Relaxed structures: Sn2Si3C2Ge3

One point defect at a time was put into Sn2Si3C2Ge3: C vacancy (next to 1 Si); Si vacancy (site 2 of 3); Si vacancy (site 3 of 3). The perfect cell has 30 atoms. Its lattice was held, and the atoms relaxed.

Sn2Si3C2Ge3 (P1), relaxed in PBE:
30
Lattice="-1.4924 -3.7286 5.2283 1.4924 -7.4572 -5.2283 8.3568 1.8643 5.1648" pbc="T T T"
Ge 2.721 -7.46 -3.316
Si 2.713 -5.595 -1.837
Sn 6.203 -5.582 -0.876
C 3.999 -5.595 -0.454
Si 9.466 -5.597 0.057
Sn 3.578 -7.458 0.74
Sn 3.578 -3.729 0.74
C 7.712 -5.598 0.832
Si 7.549 -7.46 1.787
Si 7.549 -3.731 1.787
Ge 1.229 -7.46 1.912
Ge 1.229 -3.731 1.912
Ge 5.338 -7.445 2.662
Ge 5.338 -3.716 2.662
Ge 5.338 0.012 2.662
Si 1.221 -5.595 3.392
Si 1.221 -1.866 3.392
Ge 8.696 -7.461 3.946
Ge 8.696 -3.733 3.946
Ge 8.696 -0.004 3.946
Sn 4.711 -5.582 4.352
Sn 4.711 -1.853 4.352
C 2.506 -5.595 4.774
C 2.506 -1.866 4.774
Si 7.974 -5.597 5.286
Si 7.974 -1.868 5.286
Sn 2.086 -3.729 5.968
C 6.219 -5.598 6.06
C 6.219 -1.87 6.06
Si 6.057 -3.731 7.015

A neutral C vacancy (next to 1 Si) in Sn2Si3C2Ge3 (P1), 30-atom cell, relaxed in PBE:
29
Lattice="-1.4924 -3.7286 5.2283 1.4924 -7.4572 -5.2283 8.3568 1.8643 5.1648" pbc="T T T"
Ge 2.783 -7.363 -3.245
Si 2.634 -5.567 -1.546
Ge 0.363 -9.328 -1.211
Ge 0.39 -1.832 -1.232
Sn 5.995 -5.632 -0.477
Si 9.518 -5.577 0.108
Sn 3.552 -3.765 0.47
Sn 3.579 -7.458 0.561
C 7.811 -5.602 0.922
Si 7.535 -7.464 1.827
Si 7.524 -3.759 1.798
Ge 1.267 -3.701 1.83
Ge 1.277 -7.528 1.951
Ge 5.255 -3.774 2.54
Ge 5.26 -7.705 2.62
Ge 5.36 0.235 2.704
Si 1.261 -5.554 3.336
Si 1.248 -1.867 3.351
Ge 8.597 -3.73 3.961
Sn 4.736 -5.669 4.296
Sn 4.724 -1.836 4.276
C 2.535 -5.531 4.728
C 2.531 -1.921 4.715
Si 7.984 -5.61 5.329
Si 7.97 -1.833 5.262
Sn 2.134 -3.712 5.972
C 6.227 -1.837 6.031
C 6.214 -5.629 6.052
Si 6.061 -3.682 7.012

A neutral Si vacancy (site 2 of 3) in Sn2Si3C2Ge3 (P1), 30-atom cell, relaxed in PBE:
29
Lattice="-1.4924 -3.7286 5.2283 1.4924 -7.4572 -5.2283 8.3568 1.8643 5.1648" pbc="T T T"
Ge 2.706 -6.954 -3.103
Ge 0.441 -5.61 -1.247
Ge 0.372 -1.86 -1.173
Sn 6.249 -5.615 -0.797
C 4.136 -5.636 -0.403
Si 9.579 -5.55 0.143
Sn 3.526 -3.824 0.623
Sn 3.483 -7.431 0.663
C 7.798 -5.594 0.857
Si 7.554 -7.444 1.801
Si 7.538 -3.766 1.809
Ge 1.217 -3.726 1.88
Ge 1.176 -7.812 1.972
Ge 5.295 -7.498 2.598
Ge 5.294 -3.745 2.619
Ge 5.323 0.021 2.584
Si 1.23 -1.726 3.343
Si 1.219 -5.711 3.361
Ge 8.707 -7.44 3.932
Sn 4.686 -5.626 4.386
Sn 4.69 -1.844 4.364
C 2.5 -1.85 4.729
C 2.48 -5.618 4.765
Si 7.97 -5.578 5.282
Si 7.955 -1.907 5.252
Sn 1.975 -3.704 5.924
C 6.217 -5.619 6.068
C 6.214 -1.841 6.054
Si 6.079 -3.721 7.036

A neutral Si vacancy (site 3 of 3) in Sn2Si3C2Ge3 (P1), 30-atom cell, relaxed in PBE:
29
Lattice="-1.4924 -3.7286 5.2283 1.4924 -7.4572 -5.2283 8.3568 1.8643 5.1648" pbc="T T T"
Ge 2.66 -7.443 -3.32
Si 2.692 -5.61 -1.78
Sn 6.153 -5.151 -0.943
C 3.99 -5.565 -0.422
Si 9.356 -5.573 0.092
C 7.611 -5.379 0.784
Sn 3.456 -3.753 0.797
Sn 3.913 -7.433 0.86
Ge 7.009 -7.412 1.738
Si 7.482 -3.699 1.836
Ge 1.354 -7.457 1.954
Ge 1.103 -3.744 1.992
Ge 5.25 -3.931 2.689
Ge 5.246 0.162 2.771
Si 1.107 -1.824 3.432
Si 1.137 -5.622 3.484
Ge 8.511 -7.441 3.94
Ge 8.672 -3.729 3.982
Ge 8.573 -0.024 3.976
Sn 4.633 -1.942 4.288
Sn 4.643 -5.914 4.365
C 2.435 -1.856 4.794
C 2.438 -5.607 4.853
Si 7.857 -1.903 5.346
Si 7.944 -5.593 5.372
Sn 2.049 -3.717 6.003
C 6.091 -2.088 6.001
C 6.17 -5.608 6.134
Si 5.933 -3.782 7.025
